Relaxed structures: Y3Ir

In Y3Ir at 6 GPa, every Ir atom was replaced by Co, Pd or Pt. Each began in the structure of Y3Ir, and the atoms and the lattice relaxed at 6 GPa within its symmetry.

Y3Ir (Cmcm), at 6 GPa, relaxed in SG4 (VASP):
{"group": "Cmcm", "cell": {"a": 3.797, "b": 11.438, "c": 8.803}, "sites": [["Ir", "4c", 0, 0.2503, 0.25], ["Y", "4c", 0, 0.0673, 0.75], ["Y", "8f", 0, 0.3604, 0.563]]}

Y3Co (Cmcm), at 6 GPa, relaxed in r2SCAN (VASP):
{"group": "Cmcm", "cell": {"a": 3.617, "b": 11.677, "c": 8.985}, "sites": [["Co", "4c", 0, 0.2528, 0.25], ["Y", "4c", 0, 0.0784, 0.75], ["Y", "8f", 0, 0.3603, 0.5707]]}

Y3Co (Cmcm), at 6 GPa, relaxed in PBEsol (GPAW):
{"group": "Cmcm", "cell": {"a": 3.561, "b": 11.361, "c": 8.914}, "sites": [["Co", "4c", 0, 0.2467, 0.25], ["Y", "4c", 0, 0.0775, 0.75], ["Y", "8f", 0, 0.3612, 0.5685]]}

Y3Co (Cmcm), at 6 GPa, relaxed in SG4 (VASP):
{"group": "Cmcm", "cell": {"a": 3.566, "b": 11.388, "c": 8.93}, "sites": [["Co", "4c", 0, 0.2471, 0.25], ["Y", "4c", 0, 0.0776, 0.75], ["Y", "8f", 0, 0.3611, 0.5686]]}

Y3Pd (Cmcm), at 6 GPa, relaxed in r2SCAN (VASP):
{"group": "Cmcm", "cell": {"a": 3.731, "b": 11.987, "c": 8.987}, "sites": [["Pd", "4c", 0, 0.2412, 0.25], ["Y", "4c", 0, 0.0603, 0.75], ["Y", "8f", 0, 0.3647, 0.5578]]}

Y3Pd (Cmcm), at 6 GPa, relaxed in PBEsol (GPAW):
{"group": "Cmcm", "cell": {"a": 3.649, "b": 11.743, "c": 8.944}, "sites": [["Pd", "4c", 0, 0.2403, 0.25], ["Y", "4c", 0, 0.0601, 0.75], ["Y", "8f", 0, 0.3651, 0.5558]]}

Y3Pd (Cmcm), at 6 GPa, relaxed in SG4 (VASP):
{"group": "Cmcm", "cell": {"a": 3.65, "b": 11.772, "c": 8.966}, "sites": [["Pd", "4c", 0, 0.2408, 0.25], ["Y", "4c", 0, 0.06, 0.75], ["Y", "8f", 0, 0.3649, 0.5561]]}

Y3Pt (Cmcm), at 6 GPa, relaxed in r2SCAN (VASP):
{"group": "Cmcm", "cell": {"a": 3.755, "b": 11.966, "c": 8.94}, "sites": [["Pt", "4c", 0, 0.2446, 0.25], ["Y", "4c", 0, 0.0626, 0.75], ["Y", "8f", 0, 0.3634, 0.5597]]}

Y3Pt (Cmcm), at 6 GPa, relaxed in PBEsol (GPAW):
{"group": "Cmcm", "cell": {"a": 3.689, "b": 11.664, "c": 8.923}, "sites": [["Pt", "4c", 0, 0.2413, 0.25], ["Y", "4c", 0, 0.062, 0.75], ["Y", "8f", 0, 0.3641, 0.5573]]}

Y3Pt (Cmcm), at 6 GPa, relaxed in SG4 (VASP):
{"group": "Cmcm", "cell": {"a": 3.69, "b": 11.685, "c": 8.946}, "sites": [["Pt", "4c", 0, 0.2421, 0.25], ["Y", "4c", 0, 0.0622, 0.75], ["Y", "8f", 0, 0.3637, 0.5577]]}
